Relaxed structures: Ni2AuSn4

Films of Ni2AuSn4 with (10-11) faces were cut to different thicknesses. Each has the bulk's composition, and bare surfaces. The in-plane lattice was held at the bulk's, and all atoms relaxed.

Ni2AuSn4 (R-3m), relaxed in r2SCAN+rVV10:
{"group": "R-3m", "cell": {"a": 4.219, "c": 26.465}, "sites": [["Au", "3a", 0, 0, 0], ["Ni", "6c", 0, 0, 0.0995], ["Sn", "6c", 0, 0, 0.2004], ["Sn", "6c", 0, 0, 0.3893]]}

The (10-11) surface of Ni2AuSn4 (R-3m), 3.6 Å film, relaxed in r2SCAN:
7
Lattice="9.1921 -0.0004 0 -0.9775 4.1254 0 0 0 15.8143" pbc="T T F"
Sn 1.937 0.459 6.963
Sn 4.992 3.361 7.037
Ni 2.605 2.796 7.672
Au 0 2.178 7.907
Ni 6.587 1.561 8.143
Sn 4.2 0.995 8.777
Sn 7.255 3.898 8.851

The (10-11) surface of Ni2AuSn4 (R-3m), 3.6 Å film, relaxed in PBEsol:
7
Lattice="9.1482 -0.0004 0 -0.9729 4.1057 0 0 0 15.8143" pbc="T T F"
Sn 1.927 0.457 6.991
Sn 4.951 3.341 7.017
Ni 2.59 2.782 7.712
Au 0 2.168 7.907
Ni 6.558 1.554 8.102
Sn 4.197 0.994 8.798
Sn 7.221 3.879 8.823

The (10-11) surface of Ni2AuSn4 (R-3m), 3.6 Å film, relaxed in r2SCAN+rVV10:
7
Lattice="9.1516 0.0006 0 -0.9727 4.1052 0 0 0 15.8143" pbc="T T F"
Sn 1.924 0.456 6.939
Sn 4.979 3.348 7.04
Ni 2.592 2.782 7.667
Au 0 2.168 7.907
Ni 6.559 1.554 8.147
Sn 4.173 0.989 8.774
Sn 7.228 3.881 8.875

The (10-11) surface of Ni2AuSn4 (R-3m), 7.2 Å film, relaxed in r2SCAN:
14
Lattice="9.1921 -0.0004 0 -0.9775 4.1254 0 0 0 19.434" pbc="T T F"
Sn 1.773 0.42 6.845
Sn 5.001 3.363 6.99
Ni 2.495 2.77 7.773
Au -0.024 2.173 8.133
Ni 6.561 1.555 8.232
Sn 4.125 0.977 8.601
Sn 7.244 3.895 9.098
Sn 1.948 2.64 10.336
Sn 6.044 1.432 10.833
Ni 3.609 0.855 11.202
Au 1.001 0.237 11.301
Ni 6.697 3.765 11.661
Sn 4.191 3.172 12.444
Sn 8.396 1.989 12.589

The (10-11) surface of Ni2AuSn4 (R-3m), 7.2 Å film, relaxed in PBEsol:
14
Lattice="9.1482 -0.0004 0 -0.9729 4.1057 0 0 0 19.434" pbc="T T F"
Sn 1.761 0.417 6.855
Sn 4.998 3.352 7.011
Ni 2.497 2.76 7.758
Au -0.016 2.164 8.136
Ni 6.546 1.551 8.231
Sn 4.109 0.974 8.614
Sn 7.23 3.881 9.125
Sn 1.918 2.623 10.309
Sn 6.012 1.424 10.82
Ni 3.575 0.847 11.203
Au 0.988 0.234 11.298
Ni 6.651 3.744 11.676
Sn 4.15 3.151 12.423
Sn 8.36 1.981 12.579

The (10-11) surface of Ni2AuSn4 (R-3m), 7.2 Å film, relaxed in r2SCAN+rVV10:
14
Lattice="9.1516 0.0006 0 -0.9727 4.1052 0 0 0 19.434" pbc="T T F"
Sn 1.763 0.418 6.839
Sn 4.991 3.351 6.995
Ni 2.491 2.758 7.762
Au -0.018 2.164 8.144
Ni 6.539 1.549 8.237
Sn 4.108 0.973 8.604
Sn 7.218 3.878 9.117
Sn 1.934 2.626 10.317
Sn 6.017 1.426 10.83
Ni 3.586 0.85 11.197
Au 0.991 0.235 11.29
Ni 6.661 3.746 11.672
Sn 4.161 3.154 12.439
Sn 8.362 1.981 12.595

The (10-11) surface of Ni2AuSn4 (R-3m), 10.9 Å film, relaxed in r2SCAN:
21
Lattice="9.1921 -0.0004 0 -0.9775 4.1254 0 0 0 23.0537" pbc="T T F"
Sn 1.813 0.43 6.724
Sn 5.057 3.377 7.027
Ni 2.521 2.776 7.688
Au -0.02 2.174 8.036
Ni 6.6 1.564 8.267
Sn 4.11 0.974 8.622
Sn 7.349 3.92 9.191
Sn 1.791 2.603 10.183
Sn 6.094 1.444 10.786
Ni 3.545 0.84 11.243
Au 0.977 0.232 11.527
Ni 6.624 3.748 11.811
Sn 4.075 3.144 12.267
Sn 8.378 1.985 12.871
Sn 2.82 0.668 13.863
Sn 6.06 3.614 14.432
Ni 3.569 3.024 14.786
Au 0.997 2.415 15.018
Ni 7.648 1.812 15.365
Sn 5.112 1.211 16.027
Sn 0.141 0.034 16.329

The (10-11) surface of Ni2AuSn4 (R-3m), 10.9 Å film, relaxed in PBEsol:
21
Lattice="9.1482 -0.0004 0 -0.9729 4.1057 0 0 0 23.0537" pbc="T T F"
Sn 1.818 0.431 6.74
Sn 5.056 3.366 7.064
Ni 2.526 2.767 7.688
Au -0.015 2.165 8.02
Ni 6.588 1.561 8.279
Sn 4.097 0.971 8.648
Sn 7.352 3.91 9.221
Sn 1.764 2.586 10.172
Sn 6.074 1.439 10.792
Ni 3.52 0.834 11.238
Au 0.973 0.23 11.527
Ni 6.601 3.732 11.815
Sn 4.046 3.127 12.261
Sn 8.356 1.98 12.882
Sn 2.769 0.656 13.833
Sn 6.024 3.595 14.405
Ni 3.532 3.005 14.775
Au 0.988 2.402 15.033
Ni 7.595 1.8 15.366
Sn 5.065 1.2 15.99
Sn 0.127 0.03 16.314

The (10-11) surface of Ni2AuSn4 (R-3m), 10.9 Å film, relaxed in r2SCAN+rVV10:
21
Lattice="9.1516 0.0006 0 -0.9727 4.1052 0 0 0 23.0537" pbc="T T F"
Sn 1.809 0.429 6.731
Sn 5.049 3.364 7.038
Ni 2.519 2.765 7.692
Au -0.015 2.164 8.045
Ni 6.581 1.559 8.278
Sn 4.097 0.971 8.634
Sn 7.332 3.905 9.215
Sn 1.783 2.59 10.181
Sn 6.07 1.438 10.789
Ni 3.528 0.836 11.237
Au 0.973 0.231 11.527
Ni 6.597 3.731 11.816
Sn 4.055 3.129 12.265
Sn 8.342 1.977 12.873
Sn 2.793 0.662 13.838
Sn 6.028 3.596 14.42
Ni 3.544 3.008 14.775
Au 0.988 2.402 15.008
Ni 7.606 1.802 15.361
Sn 5.076 1.203 16.015
Sn 0.137 0.032 16.322
